Relaxed structures: CsVCl6

In CsVCl6, a fraction x of the V atoms was replaced by Ta. Every composition used one cell of 16 atoms with 2 of these sites, and the atoms and the lattice relaxed.

CsVCl6 (C2/m), relaxed in PBEsol (GPAW):
{"group": "C2/m", "cell": {"a": 10.388, "b": 6.782, "c": 8.11, "beta": 125.57}, "sites": [["Cl", "4i", 0.1942, 0.5, 0.4565], ["Cl", "8j", 0.1298, 0.2627, 0.7403], ["Cs", "2a", 0, 0, 0], ["V", "2d", 0, 0.5, 0.5]]}

CsVCl6 (C2/m), relaxed in r2SCAN (VASP):
{"group": "C2/m", "cell": {"a": 10.692, "b": 6.907, "c": 8.178, "beta": 125.46}, "sites": [["Cl", "4i", 0.1855, 0.5, 0.4499], ["Cl", "8j", 0.1284, 0.2668, 0.7379], ["Cs", "2a", 0, 0, 0], ["V", "2d", 0, 0.5, 0.5]]}

CsVCl6 (C2/m), relaxed in vdW-DF-C09 (SIESTA) (doubtful: it relaxed to a cell whose proportions differ from the given one's by over 8%):
{"group": "C2/m", "cell": {"a": 10.541, "b": 6.399, "c": 7.782, "beta": 126.46}, "sites": [["Cl", "4i", 0.1757, 0.5, 0.4225], ["Cl", "8j", 0.1423, 0.2493, 0.7468], ["Cs", "2a", 0, 0, 0], ["V", "2d", 0, 0.5, 0.5]]}

Cs2TaVCl12 (P2/m), relaxed in PBEsol (GPAW):
{"group": "P2/m", "cell": {"a": 8.233, "b": 7.031, "c": 8.759, "beta": 104.95}, "sites": [["Cl", "2m", 0.2428, 0, 0.7095], ["Cl", "2n", 0.27, 0.5, 0.7976], ["Cl", "4o", 0.1167, 0.2376, 0.3702], ["Cl", "4o", 0.3848, 0.2712, 0.1224], ["Cs", "1a", 0, 0, 0], ["Cs", "1h", 0.5, 0.5, 0.5], ["Ta", "1c", 0, 0, 0.5], ["V", "1e", 0.5, 0.5, 0]]}

Cs2TaVCl12 (P2/m), relaxed in r2SCAN (VASP):
{"group": "P2/m", "cell": {"a": 8.323, "b": 7.126, "c": 8.954, "beta": 104.52}, "sites": [["Cl", "2m", 0.2403, 0, 0.7037], ["Cl", "2n", 0.2724, 0.5, 0.8029], ["Cl", "4o", 0.1159, 0.2351, 0.372], ["Cl", "4o", 0.3856, 0.2739, 0.1204], ["Cs", "1a", 0, 0, 0], ["Cs", "1h", 0.5, 0.5, 0.5], ["Ta", "1c", 0, 0, 0.5], ["V", "1e", 0.5, 0.5, 0]]}

Cs2TaVCl12 (P2/m), relaxed in vdW-DF-C09 (SIESTA) (doubtful: it relaxed to a cell whose proportions differ from the given one's by over 8%):
{"group": "P2/m", "cell": {"a": 8.041, "b": 6.583, "c": 8.542, "beta": 103.59}, "sites": [["Cl", "2m", 0.2521, 0, 0.7035], ["Cl", "2n", 0.2607, 0.5, 0.8017], ["Cl", "4o", 0.1128, 0.2529, 0.3607], ["Cl", "4o", 0.3878, 0.2551, 0.1314], ["Cs", "1a", 0, 0, 0], ["Cs", "1h", 0.5, 0.5, 0.5], ["Ta", "1c", 0, 0, 0.5], ["V", "1e", 0.5, 0.5, 0]]}

CsTaCl6 (C2/m), relaxed in HSE06 (VASP):
{"group": "C2/m", "cell": {"a": 10.768, "b": 7.734, "c": 8.37, "beta": 124.18}, "sites": [["Cl", "4i", 0.2037, 0.5, 0.4713], ["Cl", "8j", 0.1192, 0.2846, 0.7404], ["Cs", "2a", 0, 0, 0], ["Ta", "2d", 0, 0.5, 0.5]]}

CsTaCl6 (C2/m), relaxed in PBEsol (GPAW):
{"group": "C2/m", "cell": {"a": 10.338, "b": 7.258, "c": 8.31, "beta": 124.74}, "sites": [["Cl", "4i", 0.2156, 0.5, 0.4782], ["Cl", "8j", 0.1234, 0.27, 0.7441], ["Cs", "2a", 0, 0, 0], ["Ta", "2d", 0, 0.5, 0.5]]}

CsTaCl6 (C2/m), relaxed in r2SCAN (VASP):
{"group": "C2/m", "cell": {"a": 10.563, "b": 7.299, "c": 8.419, "beta": 124.71}, "sites": [["Cl", "4i", 0.2103, 0.5, 0.4757], ["Cl", "8j", 0.1219, 0.2707, 0.7414], ["Cs", "2a", 0, 0, 0], ["Ta", "2d", 0, 0.5, 0.5]]}

CsTaCl6 (C2/m), relaxed in vdW-DF-C09 (SIESTA) (doubtful: it relaxed to a cell whose proportions differ from the given one's by over 8%):
{"group": "C2/m", "cell": {"a": 10.245, "b": 6.701, "c": 8.158, "beta": 125.85}, "sites": [["Cl", "4i", 0.21, 0.5, 0.4641], ["Cl", "8j", 0.134, 0.2509, 0.7497], ["Cs", "2a", 0, 0, 0], ["Ta", "2d", 0, 0.5, 0.5]]}
